Orthorhombic MnB8C6 from first principles

The starting structure is that of MgB12C2 (Imma), with Mg replaced by Mn, and the B on one of its sites replaced by C.

Method
VASP relaxed the atoms and the lattice in PBE, with PBE PAW potentials (B, C, Mn_pv), a 520 eV cutoff, Gaussian smearing of 0.1 eV and 6×6×6 k-points along the computed cell's own vectors. The spins are collinear and spin–orbit coupling is left out, so no moment has an orbital part. An atom's moment is the part within a sphere round it, so the atoms' moments needn't add up to the cell's. In a test, such moments on V to Ni lay typically 0.2 to 0.4 μB from measured ordered moments. In a test, a search of spin orders like the one below ended with antiparallel spins for three in four known antiferromagnets, and with parallel ones for seven in eight ferromagnets.

Computing times, on virtual CPUs of a shared server
Method | k-points | Work | Runs | Total CPU time
PBE (VASP) | 6×6×6 | 1 cell of 30 atoms, relaxed | 6 | 3.7 h
A total includes any relaxation, mostly from another method's geometry, and further runs for band edges, spin states, other properties or references, whose cells and meshes can differ.

A machine-learned potential finds that the relaxed structure, once disturbed, distorts and gains about 27 meV per atom or more. The PBE formation energy is against the pure elements, each relaxed by the same method, and has no fitted corrections. In a test on known compounds, such values lay typically 0.05 eV per atom from measured enthalpies, and over 0.18 in one case of ten.

Results
Property | Method and value
Net spin moment of the 30-atom cell | PBE gives 7.90 μB
Formation energy | PBE gives 0.483 eV/atom
Volume | PBE gives 7.00 Å³ per atom

In PBE the state given has parallel spins, and no gap or one of under 0.1 eV. Its spins started with sizes of 4 μB on Mn. The crystal was first relaxed from a start with parallel spins, and one other pattern of signs was then tried at that geometry. The first state is the one given. The other had antiparallel spins that cancel, and lay 60 meV per atom of Mn above it. An order that wasn't tried may lie lower. The relaxation kept the symmetry of the atoms and their starting spins. Any distortions of under 0.02 Å were then averaged out.

As the formation energy is positive, the crystal is unstable against its elements in this method.

Structure
The crystal is orthorhombic (Imma). Its 30-atom cell in JSON:
{"lattice_angstrom": [[-2.9633, 4.7392, 3.7358], [2.9633, -4.7392, 3.7358], [2.9633, 4.7392, -3.7358]], "species": ["B", "B", "B", "B", "B", "B", "B", "B", "B", "B", "B", "B", "B", "B", "B", "B", "C", "C", "C", "C", "C", "C", "C", "C", "C", "C", "C", "C", "Mn", "Mn"], "fractional": [[0.5376, 0.2191, 0.8636], [0.5508, 0.1573, 0.3935], [0.1445, 0.7809, 0.8185], [0.4624, 0.326, 0.6815], [0.8555, 0.2191, 0.1815], [0.4492, 0.8427, 0.6065], [0.4624, 0.7809, 0.1364], [0.2722, 0.9285, 0.3437], [0.9151, 0.0715, 0.8437], [0.8555, 0.674, 0.6364], [0.7362, 0.8427, 0.8935], [0.5376, 0.674, 0.3185], [0.2638, 0.1573, 0.1065], [0.7278, 0.0715, 0.6563], [0.0849, 0.9285, 0.1563], [0.1445, 0.326, 0.3636], [0.0941, 0.944, 0.7244], [0.7196, 0.944, 0.3499], [0.2804, 0.056, 0.6501], [0.2804, 0.6303, 0.2244], [0.7196, 0.3697, 0.7756], [0.0941, 0.3697, 0.1501], [0.9059, 0.6303, 0.8499], [0.9059, 0.056, 0.2756], [0.6941, 0.3584, 0.3357], [0.4774, 0.6417, 0.8357], [0.5226, 0.3584, 0.1643], [0.3059, 0.6417, 0.6643], [0.1001, 0.3501, 0.75], [0.8999, 0.6499, 0.25]]}

Spin moments in μB, in the same order of atoms:
PBE: 0.00 0.03 0.00 0.00 0.00 0.03 0.00 0.01 0.01 0.00 0.03 0.00 0.03 0.01 0.01 0.00 0.00 0.00 0.00 0.00 0.00 0.00 0.00 0.00 0.02 0.02 0.02 0.02 3.70 3.70